Relaxed structures: HfO2

In HfO2, every Hf atom was replaced by Ti, Zr or Sn. Each began in the structure of HfO2, and the atoms and the lattice relaxed within its symmetry.

TiO2 (Pca21), held on the lattice of HfO2, relaxed in LDA (VASP) (doubtful):
{"group": "Pca2_1", "cell": {"a": 5.166, "b": 4.965, "c": 4.983}, "sites": [["O", "4a", 0.1209, 0.4594, 0.5349], ["O", "4a", 0.1222, 0.04, 0.8709], ["Ti", "4a", 0.0852, 0.2495, 0.2072]]}
